Relaxed structures: Mo4S3Se3Te2

In Mo4S3Se3Te2, every Mo atom was replaced by Zr, Re or Pt. Each began in the structure of Mo4S3Se3Te2, and the atoms and the lattice relaxed within its symmetry.

Mo4S3Se3Te2 (Pm), relaxed in LDA (SIESTA):
{"group": "Pm", "cell": {"a": 5.659, "b": 3.277, "c": 12.775, "beta": 90.74}, "sites": [["Mo", "1a", 0.3323, 0, 0.2543], ["Mo", "1a", 0.6638, 0, 0.76], ["Mo", "1b", 0.1584, 0.5, 0.7606], ["Mo", "1b", 0.8464, 0.5, 0.2546], ["S", "1a", 0.3313, 0, 0.8758], ["S", "1b", 0.1767, 0.5, 0.3718], ["S", "1b", 0.8306, 0.5, 0.8778], ["Se", "1a", 0.6765, 0, 0.3841], ["Se", "1b", 0.1693, 0.5, 0.1198], ["Se", "1b", 0.8242, 0.5, 0.6271], ["Te", "1a", 0.3228, 0, 0.6088], ["Te", "1a", 0.6676, 0, 0.1052]]}

Zr4S3Se3Te2 (Pm), relaxed in LDA (SIESTA):
{"group": "Pm", "cell": {"a": 6.323, "b": 3.617, "c": 12.578, "beta": 90.94}, "sites": [["S", "1a", 0.3364, 0, 0.8764], ["S", "1b", 0.1769, 0.5, 0.3725], ["S", "1b", 0.831, 0.5, 0.8794], ["Se", "1a", 0.6701, 0, 0.3844], ["Se", "1b", 0.1674, 0.5, 0.1154], ["Se", "1b", 0.826, 0.5, 0.6243], ["Te", "1a", 0.3197, 0, 0.6051], ["Te", "1a", 0.6711, 0, 0.1006], ["Zr", "1a", 0.3317, 0, 0.2507], ["Zr", "1a", 0.6651, 0, 0.7592], ["Zr", "1b", 0.1566, 0.5, 0.7699], ["Zr", "1b", 0.848, 0.5, 0.2622]]}

Re4S3Se3Te2 (Pm), unstable to distortion according to a learned potential, relaxed in LDA (SIESTA):
{"group": "Pm", "cell": {"a": 5.875, "b": 3.129, "c": 12.639, "beta": 90.18}, "sites": [["Re", "1a", 0.2777, 0, 0.2558], ["Re", "1a", 0.7165, 0, 0.7618], ["Re", "1b", 0.1208, 0.5, 0.763], ["Re", "1b", 0.8868, 0.5, 0.2551], ["S", "1a", 0.352, 0, 0.8619], ["S", "1b", 0.1681, 0.5, 0.3862], ["S", "1b", 0.8316, 0.5, 0.8909], ["Se", "1a", 0.649, 0, 0.3693], ["Se", "1b", 0.1545, 0.5, 0.1027], ["Se", "1b", 0.8465, 0.5, 0.6114], ["Te", "1a", 0.3559, 0, 0.6224], ["Te", "1a", 0.6407, 0, 0.1195]]}

Pt4S3Se3Te2 (Pm), relaxed in PBE+D3(BJ) (VASP):
{"group": "Pm", "cell": {"a": 7.036, "b": 3.744, "c": 9.374, "beta": 90.97}, "sites": [["Pt", "1a", 0.4048, 0, 0.7487], ["Pt", "1a", 0.5931, 0, 0.2399], ["Pt", "1b", 0.1109, 0.5, 0.2429], ["Pt", "1b", 0.8896, 0.5, 0.7534], ["S", "1a", 0.0664, 0, 0.0853], ["S", "1b", 0.427, 0.5, 0.1478], ["S", "1b", 0.5675, 0.5, 0.6559], ["Se", "1a", 0.9267, 0, 0.5798], ["Se", "1b", 0.2228, 0.5, 0.8493], ["Se", "1b", 0.781, 0.5, 0.3403], ["Te", "1a", 0.2509, 0, 0.4227], ["Te", "1a", 0.7593, 0, 0.9341]]}

Pt4S3Se3Te2 (Pm), relaxed in LDA (SIESTA):
{"group": "Pm", "cell": {"a": 6.976, "b": 3.722, "c": 9.382, "beta": 91.3}, "sites": [["Pt", "1a", 0.4038, 0, 0.7483], ["Pt", "1a", 0.5926, 0, 0.2355], ["Pt", "1b", 0.1152, 0.5, 0.2413], ["Pt", "1b", 0.8826, 0.5, 0.7557], ["S", "1a", 0.0665, 0, 0.0868], ["S", "1b", 0.4267, 0.5, 0.1427], ["S", "1b", 0.5647, 0.5, 0.6539], ["Se", "1a", 0.9321, 0, 0.5824], ["Se", "1b", 0.2194, 0.5, 0.8532], ["Se", "1b", 0.7839, 0.5, 0.3414], ["Te", "1a", 0.2653, 0, 0.4225], ["Te", "1a", 0.7472, 0, 0.9362]]}

Zr4S3Se3Te2 (Pm), held on the lattice of Mo4S3Se3Te2, relaxed in PBE+D3(BJ) (VASP):
{"group": "Pm", "cell": {"a": 5.668, "b": 3.282, "c": 12.767, "beta": 90.65}, "sites": [["S", "1a", 0.336, 0, 0.8902], ["S", "1b", 0.1784, 0.5, 0.3828], ["S", "1b", 0.8238, 0.5, 0.8863], ["Se", "1a", 0.6731, 0, 0.3985], ["Se", "1b", 0.1712, 0.5, 0.1078], ["Se", "1b", 0.8305, 0.5, 0.6136], ["Te", "1a", 0.3151, 0, 0.5897], ["Te", "1a", 0.6764, 0, 0.0859], ["Zr", "1a", 0.3367, 0, 0.2552], ["Zr", "1a", 0.6583, 0, 0.757], ["Zr", "1b", 0.1577, 0.5, 0.7706], ["Zr", "1b", 0.8428, 0.5, 0.2624]]}

Zr4S3Se3Te2 (Pm), held on the lattice of Mo4S3Se3Te2, relaxed in LDA (SIESTA):
{"group": "Pm", "cell": {"a": 5.659, "b": 3.277, "c": 12.776, "beta": 90.74}, "sites": [["S", "1a", 0.3329, 0, 0.8895], ["S", "1b", 0.1816, 0.5, 0.3812], ["S", "1b", 0.8228, 0.5, 0.8856], ["Se", "1a", 0.6781, 0, 0.398], ["Se", "1b", 0.1726, 0.5, 0.1082], ["Se", "1b", 0.8254, 0.5, 0.6146], ["Te", "1a", 0.3119, 0, 0.5903], ["Te", "1a", 0.6761, 0, 0.0861], ["Zr", "1a", 0.3398, 0, 0.2556], ["Zr", "1a", 0.6565, 0, 0.7583], ["Zr", "1b", 0.1568, 0.5, 0.7706], ["Zr", "1b", 0.8454, 0.5, 0.2619]]}
